Relaxed structures: Zr3Ta3Al2C4

One point defect at a time was put into Zr3Ta3Al2C4: Zr vacancy (site 1 of 3); Zr vacancy (site 3 of 3); Al-on-Ta antisite (site 2 of 3). The perfect cell has 36 atoms. Its lattice was held, and the atoms relaxed.

A neutral Zr vacancy (site 1 of 3) in Zr3Ta3Al2C4 (P3m1), 36-atom cell, relaxed in r2SCAN:
{"group": "P31m", "cell": {"a": 5.56, "c": 19.376}, "sites": [["Al", "3c", 0, 0.6667, 0.7503], ["Al", "3c", 0, 0.6738, 0.2443], ["C", "1a", 0, 0, 0.5781], ["C", "1a", 0, 0, 0.9217], ["C", "2b", "1/3", "2/3", 0.5795], ["C", "2b", "1/3", "2/3", 0.9216], ["C", "3c", 0, 0.3343, 0.0714], ["C", "3c", 0, 0.3538, 0.4333], ["Ta", "1a", 0, 0, 0.1296], ["Ta", "2b", "1/3", "2/3", 0.129], ["Ta", "3c", 0, 0.3333, 0.863], ["Ta", "3c", 0, 0.3343, 0.6386], ["Zr", "2b", "1/3", "2/3", 0.3699], ["Zr", "3c", 0, 0.6669, 0.996], ["Zr", "3c", 0, 0.6711, 0.5043]]}

A neutral Zr vacancy (site 1 of 3) in Zr3Ta3Al2C4 (P3m1), 36-atom cell, relaxed in PBEsol:
{"group": "P31m", "cell": {"a": 5.526, "c": 19.277}, "sites": [["Al", "3c", 0, 0.6668, 0.2498], ["Al", "3c", 0, 0.6768, 0.7551], ["C", "1a", 0, 0, 0.0776], ["C", "1a", 0, 0, 0.4226], ["C", "2b", "1/3", "2/3", 0.0777], ["C", "2b", "1/3", "2/3", 0.4214], ["C", "3c", 0, 0.3345, 0.9286], ["C", "3c", 0, 0.3507, 0.5675], ["Ta", "1a", 0, 0, 0.8704], ["Ta", "2b", "1/3", "2/3", 0.8704], ["Ta", "3c", 0, 0.3334, 0.1365], ["Ta", "3c", 0, 0.334, 0.3622], ["Zr", "2b", "1/3", "2/3", 0.6302], ["Zr", "3c", 0, 0.6668, 0.0036], ["Zr", "3c", 0, 0.6706, 0.4958]]}

A neutral Zr vacancy (site 1 of 3) in Zr3Ta3Al2C4 (P3m1), 36-atom cell, relaxed in r2SCAN+SOC:
{"group": "P31m", "cell": {"a": 5.559, "c": 19.375}, "sites": [["Al", "3c", 0, 0.6667, 0.2497], ["Al", "3c", 0, 0.6734, 0.7557], ["C", "1a", 0, 0, 0.0783], ["C", "1a", 0, 0, 0.4218], ["C", "2b", "1/3", "2/3", 0.0784], ["C", "2b", "1/3", "2/3", 0.4204], ["C", "3c", 0, 0.3342, 0.9287], ["C", "3c", 0, 0.3536, 0.5666], ["Ta", "1a", 0, 0, 0.8705], ["Ta", "2b", "1/3", "2/3", 0.8711], ["Ta", "3c", 0, 0.3333, 0.137], ["Ta", "3c", 0, 0.3343, 0.3614], ["Zr", "2b", "1/3", "2/3", 0.6301], ["Zr", "3c", 0, 0.6669, 0.0041], ["Zr", "3c", 0, 0.6711, 0.4957]]}

A neutral Zr vacancy (site 3 of 3) in Zr3Ta3Al2C4 (P3m1), 36-atom cell, relaxed in r2SCAN:
{"group": "P31m", "cell": {"a": 5.56, "c": 19.376}, "sites": [["Al", "1a", 0, 0, 0.2444], ["Al", "1a", 0, 0, 0.7508], ["Al", "2b", "1/3", "2/3", 0.2429], ["Al", "2b", "1/3", "2/3", 0.7521], ["C", "3c", 0, 0.3332, 0.5795], ["C", "3c", 0, 0.3441, 0.9209], ["C", "3c", 0, 0.6548, 0.0745], ["C", "3c", 0, 0.6667, 0.431], ["Ta", "3c", 0, 0.3213, 0.1269], ["Ta", "3c", 0, 0.6665, 0.6378], ["Ta", "3c", 0, 0.6787, 0.8664], ["Zr", "1a", 0, 0, 0.5046], ["Zr", "2b", "1/3", "2/3", 0.5047], ["Zr", "2b", "1/3", "2/3", 0.9961], ["Zr", "3c", 0, 0.3336, 0.3669]]}

A neutral Zr vacancy (site 3 of 3) in Zr3Ta3Al2C4 (P3m1), 36-atom cell, relaxed in PBEsol:
{"group": "P31m", "cell": {"a": 5.526, "c": 19.277}, "sites": [["Al", "1a", 0, 0, 0.249], ["Al", "1a", 0, 0, 0.7555], ["Al", "2b", "1/3", "2/3", 0.2477], ["Al", "2b", "1/3", "2/3", 0.7571], ["C", "3c", 0, 0.3332, 0.4208], ["C", "3c", 0, 0.3428, 0.0784], ["C", "3c", 0, 0.656, 0.9264], ["C", "3c", 0, 0.6667, 0.569], ["Ta", "3c", 0, 0.3213, 0.8735], ["Ta", "3c", 0, 0.6664, 0.3624], ["Ta", "3c", 0, 0.6783, 0.1331], ["Zr", "1a", 0, 0, 0.4953], ["Zr", "2b", "1/3", "2/3", 0.0036], ["Zr", "2b", "1/3", "2/3", 0.4953], ["Zr", "3c", 0, 0.3336, 0.6328]]}

A neutral Zr vacancy (site 3 of 3) in Zr3Ta3Al2C4 (P3m1), 36-atom cell, relaxed in r2SCAN+SOC:
{"group": "P31m", "cell": {"a": 5.559, "c": 19.375}, "sites": [["Al", "1a", 0, 0, 0.2492], ["Al", "1a", 0, 0, 0.7557], ["Al", "2b", "1/3", "2/3", 0.2479], ["Al", "2b", "1/3", "2/3", 0.7571], ["C", "3c", 0, 0.3332, 0.4204], ["C", "3c", 0, 0.3441, 0.0791], ["C", "3c", 0, 0.6549, 0.9255], ["C", "3c", 0, 0.6667, 0.569], ["Ta", "3c", 0, 0.3213, 0.8732], ["Ta", "3c", 0, 0.6665, 0.3621], ["Ta", "3c", 0, 0.6787, 0.1336], ["Zr", "1a", 0, 0, 0.4953], ["Zr", "2b", "1/3", "2/3", 0.0039], ["Zr", "2b", "1/3", "2/3", 0.4953], ["Zr", "3c", 0, 0.3336, 0.6331]]}

A neutral Al-on-Ta antisite (site 2 of 3) in Zr3Ta3Al2C4 (P3m1), 36-atom cell, relaxed in r2SCAN:
{"group": "P31m", "cell": {"a": 5.56, "c": 19.376}, "sites": [["Al", "1a", 0, 0, 0.6316], ["Al", "3c", 0, 0.3237, 0.7507], ["Al", "3c", 0, 0.3345, 0.2445], ["C", "1a", 0, 0, 0.072], ["C", "1a", 0, 0, 0.4326], ["C", "2b", "1/3", "2/3", 0.0721], ["C", "2b", "1/3", "2/3", 0.432], ["C", "3c", 0, 0.6622, 0.5806], ["C", "3c", 0, 0.6657, 0.922], ["Ta", "1a", 0, 0, 0.8637], ["Ta", "2b", "1/3", "2/3", 0.6362], ["Ta", "2b", "1/3", "2/3", 0.8633], ["Ta", "3c", 0, 0.6668, 0.13], ["Zr", "3c", 0, 0.3318, 0.5049], ["Zr", "3c", 0, 0.3334, 0.9968], ["Zr", "3c", 0, 0.667, 0.368]]}

A neutral Al-on-Ta antisite (site 2 of 3) in Zr3Ta3Al2C4 (P3m1), 36-atom cell, relaxed in PBEsol:
{"group": "P31m", "cell": {"a": 5.526, "c": 19.277}, "sites": [["Al", "1a", 0, 0, 0.3687], ["Al", "3c", 0, 0.3249, 0.2495], ["Al", "3c", 0, 0.3344, 0.755], ["C", "1a", 0, 0, 0.5674], ["C", "1a", 0, 0, 0.9282], ["C", "2b", "1/3", "2/3", 0.5681], ["C", "2b", "1/3", "2/3", 0.9281], ["C", "3c", 0, 0.6625, 0.4202], ["C", "3c", 0, 0.6658, 0.0775], ["Ta", "1a", 0, 0, 0.1358], ["Ta", "2b", "1/3", "2/3", 0.1361], ["Ta", "2b", "1/3", "2/3", 0.3644], ["Ta", "3c", 0, 0.6668, 0.8702], ["Zr", "3c", 0, 0.3318, 0.4952], ["Zr", "3c", 0, 0.3334, 0.003], ["Zr", "3c", 0, 0.6671, 0.6317]]}

A neutral Al-on-Ta antisite (site 2 of 3) in Zr3Ta3Al2C4 (P3m1), 36-atom cell, relaxed in r2SCAN+SOC:
{"group": "P31m", "cell": {"a": 5.559, "c": 19.375}, "sites": [["Al", "1a", 0, 0, 0.3684], ["Al", "3c", 0, 0.3244, 0.2493], ["Al", "3c", 0, 0.3345, 0.7556], ["C", "1a", 0, 0, 0.5674], ["C", "1a", 0, 0, 0.928], ["C", "2b", "1/3", "2/3", 0.568], ["C", "2b", "1/3", "2/3", 0.9279], ["C", "3c", 0, 0.6623, 0.4194], ["C", "3c", 0, 0.6658, 0.078], ["Ta", "1a", 0, 0, 0.1363], ["Ta", "2b", "1/3", "2/3", 0.1366], ["Ta", "2b", "1/3", "2/3", 0.3638], ["Ta", "3c", 0, 0.6668, 0.87], ["Zr", "3c", 0, 0.3318, 0.4951], ["Zr", "3c", 0, 0.3334, 0.0032], ["Zr", "3c", 0, 0.667, 0.632]]}
